Relaxed structures: LaAl3Ge2

In LaAl3Ge2, one Al atom in 18 (7-fold site) was replaced by Si, Zn or Cd. All runs used one cell of 36 atoms, in which the atoms and the lattice relaxed.

LaAl3Ge2 (P63/mmc), relaxed in HSE06:
{"group": "P6_3/mmc", "cell": {"a": 4.583, "c": 13.278}, "sites": [["Al", "2a", 0, 0, 0], ["Al", "4f", "1/3", "2/3", 0.0899], ["Ge", "4f", "1/3", "2/3", 0.6063], ["La", "2b", 0, 0, 0.25]]}

Si substituting for Al (7-fold site) in LaAl3Ge2 (P63/mmc), 1 in 18, relaxed in r2SCAN:
{"group": "P31m", "cell": {"a": 7.909, "c": 13.31}, "sites": [["Al", "1a", 0, 0, 0.5862], ["Al", "2b", "1/3", "2/3", 0.5898], ["Al", "2b", "1/3", "2/3", 0.9146], ["Al", "3c", 0, 0.3251, 0.9977], ["Al", "3c", 0, 0.3344, 0.5001], ["Al", "3c", 0, 0.6614, 0.089], ["Al", "3c", 0, 0.6665, 0.4118], ["Ge", "1a", 0, 0, 0.0973], ["Ge", "1a", 0, 0, 0.3916], ["Ge", "2b", "1/3", "2/3", 0.1076], ["Ge", "2b", "1/3", "2/3", 0.3943], ["Ge", "3c", 0, 0.6588, 0.8958], ["Ge", "3c", 0, 0.6645, 0.6066], ["La", "3c", 0, 0.3238, 0.7522], ["La", "3c", 0, 0.3321, 0.2489], ["Si", "1a", 0, 0, 0.906]]}

Si substituting for Al (7-fold site) in LaAl3Ge2 (P63/mmc), 1 in 18, relaxed in PBEsol:
{"group": "P31m", "cell": {"a": 7.889, "c": 13.079}, "sites": [["Al", "1a", 0, 0, 0.5893], ["Al", "2b", "1/3", "2/3", 0.5937], ["Al", "2b", "1/3", "2/3", 0.9098], ["Al", "3c", 0, 0.327, 0.9981], ["Al", "3c", 0, 0.3349, 0.5001], ["Al", "3c", 0, 0.6631, 0.0929], ["Al", "3c", 0, 0.6667, 0.4081], ["Ge", "1a", 0, 0, 0.1001], ["Ge", "1a", 0, 0, 0.3897], ["Ge", "2b", "1/3", "2/3", 0.1082], ["Ge", "2b", "1/3", "2/3", 0.3927], ["Ge", "3c", 0, 0.662, 0.8944], ["Ge", "3c", 0, 0.6649, 0.6081], ["La", "3c", 0, 0.3246, 0.7521], ["La", "3c", 0, 0.3322, 0.2489], ["Si", "1a", 0, 0, 0.9039]]}

Si substituting for Al (7-fold site) in LaAl3Ge2 (P63/mmc), 1 in 18, relaxed in HSE06:
{"group": "P31m", "cell": {"a": 7.941, "c": 13.226}, "sites": [["Al", "1a", 0, 0, 0.5878], ["Al", "2b", "1/3", "2/3", 0.592], ["Al", "2b", "1/3", "2/3", 0.9121], ["Al", "3c", 0, 0.326, 0.9977], ["Al", "3c", 0, 0.3345, 0.5001], ["Al", "3c", 0, 0.6625, 0.091], ["Al", "3c", 0, 0.6665, 0.4099], ["Ge", "1a", 0, 0, 0.0987], ["Ge", "1a", 0, 0, 0.3913], ["Ge", "2b", "1/3", "2/3", 0.1072], ["Ge", "2b", "1/3", "2/3", 0.3941], ["Ge", "3c", 0, 0.659, 0.8956], ["Ge", "3c", 0, 0.6642, 0.6067], ["La", "3c", 0, 0.3224, 0.7522], ["La", "3c", 0, 0.3323, 0.2488], ["Si", "1a", 0, 0, 0.9058]]}

Zn substituting for Al (7-fold site) in LaAl3Ge2 (P63/mmc), 1 in 18, relaxed in r2SCAN:
{"group": "P31m", "cell": {"a": 7.873, "c": 13.41}, "sites": [["Al", "1a", 0, 0, 0.5881], ["Al", "2b", "1/3", "2/3", 0.588], ["Al", "2b", "1/3", "2/3", 0.9146], ["Al", "3c", 0, 0.3233, 0.9992], ["Al", "3c", 0, 0.3331, 0.5003], ["Al", "3c", 0, 0.6634, 0.0875], ["Al", "3c", 0, 0.6664, 0.4124], ["Ge", "1a", 0, 0, 0.1054], ["Ge", "1a", 0, 0, 0.3944], ["Ge", "2b", "1/3", "2/3", 0.1082], ["Ge", "2b", "1/3", "2/3", 0.394], ["Ge", "3c", 0, 0.6672, 0.6063], ["Ge", "3c", 0, 0.6699, 0.8936], ["La", "3c", 0, 0.3316, 0.2506], ["La", "3c", 0, 0.3348, 0.7498], ["Zn", "1a", 0, 0, 0.9036]]}

Zn substituting for Al (7-fold site) in LaAl3Ge2 (P63/mmc), 1 in 18, relaxed in PBEsol:
{"group": "P31m", "cell": {"a": 7.86, "c": 13.161}, "sites": [["Al", "1a", 0, 0, 0.4084], ["Al", "2b", "1/3", "2/3", 0.089], ["Al", "2b", "1/3", "2/3", 0.4084], ["Al", "3c", 0, 0.3335, 0.5913], ["Al", "3c", 0, 0.3362, 0.9089], ["Al", "3c", 0, 0.6668, 0.4997], ["Al", "3c", 0, 0.6766, 0.0009], ["Ge", "1a", 0, 0, 0.6074], ["Ge", "1a", 0, 0, 0.8928], ["Ge", "2b", "1/3", "2/3", 0.6077], ["Ge", "2b", "1/3", "2/3", 0.8903], ["Ge", "3c", 0, 0.3292, 0.1078], ["Ge", "3c", 0, 0.3328, 0.392], ["La", "3c", 0, 0.6649, 0.2502], ["La", "3c", 0, 0.6681, 0.7495], ["Zn", "1a", 0, 0, 0.0995]]}

Zn substituting for Al (7-fold site) in LaAl3Ge2 (P63/mmc), 1 in 18, relaxed in HSE06:
{"group": "P31m", "cell": {"a": 7.911, "c": 13.318}, "sites": [["Al", "1a", 0, 0, 0.4097], ["Al", "2b", "1/3", "2/3", 0.0874], ["Al", "2b", "1/3", "2/3", 0.4103], ["Al", "3c", 0, 0.3336, 0.5896], ["Al", "3c", 0, 0.336, 0.9107], ["Al", "3c", 0, 0.6671, 0.4997], ["Al", "3c", 0, 0.6763, 0.0007], ["Ge", "1a", 0, 0, 0.6055], ["Ge", "1a", 0, 0, 0.8936], ["Ge", "2b", "1/3", "2/3", 0.6062], ["Ge", "2b", "1/3", "2/3", 0.8916], ["Ge", "3c", 0, 0.3307, 0.1067], ["Ge", "3c", 0, 0.3327, 0.3936], ["La", "3c", 0, 0.6646, 0.2504], ["La", "3c", 0, 0.6683, 0.7493], ["Zn", "1a", 0, 0, 0.0985]]}

Cd substituting for Al (7-fold site) in LaAl3Ge2 (P63/mmc), 1 in 18, relaxed in r2SCAN:
{"group": "P31m", "cell": {"a": 7.916, "c": 13.431}, "sites": [["Al", "1a", 0, 0, 0.588], ["Al", "2b", "1/3", "2/3", 0.5876], ["Al", "2b", "1/3", "2/3", 0.9142], ["Al", "3c", 0, 0.3329, 0.5001], ["Al", "3c", 0, 0.3355, 0.002], ["Al", "3c", 0, 0.667, 0.4122], ["Al", "3c", 0, 0.6691, 0.0873], ["Cd", "1a", 0, 0, 0.8981], ["Ge", "1a", 0, 0, 0.112], ["Ge", "1a", 0, 0, 0.3947], ["Ge", "2b", "1/3", "2/3", 0.1084], ["Ge", "2b", "1/3", "2/3", 0.3945], ["Ge", "3c", 0, 0.6561, 0.8933], ["Ge", "3c", 0, 0.6682, 0.6054], ["La", "3c", 0, 0.3341, 0.2516], ["La", "3c", 0, 0.3376, 0.7473]]}

Cd substituting for Al (7-fold site) in LaAl3Ge2 (P63/mmc), 1 in 18, relaxed in PBEsol:
{"group": "P31m", "cell": {"a": 7.901, "c": 13.174}, "sites": [["Al", "1a", 0, 0, 0.4082], ["Al", "2b", "1/3", "2/3", 0.0892], ["Al", "2b", "1/3", "2/3", 0.4089], ["Al", "3c", 0, 0.3324, 0.9088], ["Al", "3c", 0, 0.333, 0.5916], ["Al", "3c", 0, 0.6669, 0.4999], ["Al", "3c", 0, 0.6675, 0.9987], ["Cd", "1a", 0, 0, 0.1048], ["Ge", "1a", 0, 0, 0.6073], ["Ge", "1a", 0, 0, 0.8866], ["Ge", "2b", "1/3", "2/3", 0.6075], ["Ge", "2b", "1/3", "2/3", 0.8899], ["Ge", "3c", 0, 0.3317, 0.3928], ["Ge", "3c", 0, 0.3414, 0.108], ["La", "3c", 0, 0.6616, 0.2521], ["La", "3c", 0, 0.666, 0.7488]]}

Cd substituting for Al (7-fold site) in LaAl3Ge2 (P63/mmc), 1 in 18, relaxed in HSE06:
{"group": "P31m", "cell": {"a": 7.951, "c": 13.337}, "sites": [["Al", "1a", 0, 0, 0.4098], ["Al", "2b", "1/3", "2/3", 0.0876], ["Al", "2b", "1/3", "2/3", 0.4105], ["Al", "3c", 0, 0.3313, 0.9109], ["Al", "3c", 0, 0.3328, 0.5899], ["Al", "3c", 0, 0.6656, 0.9983], ["Al", "3c", 0, 0.6669, 0.4999], ["Cd", "1a", 0, 0, 0.1029], ["Ge", "1a", 0, 0, 0.6054], ["Ge", "1a", 0, 0, 0.8874], ["Ge", "2b", "1/3", "2/3", 0.6057], ["Ge", "2b", "1/3", "2/3", 0.8912], ["Ge", "3c", 0, 0.3316, 0.3945], ["Ge", "3c", 0, 0.3428, 0.107], ["La", "3c", 0, 0.6615, 0.2526], ["La", "3c", 0, 0.6656, 0.7483]]}
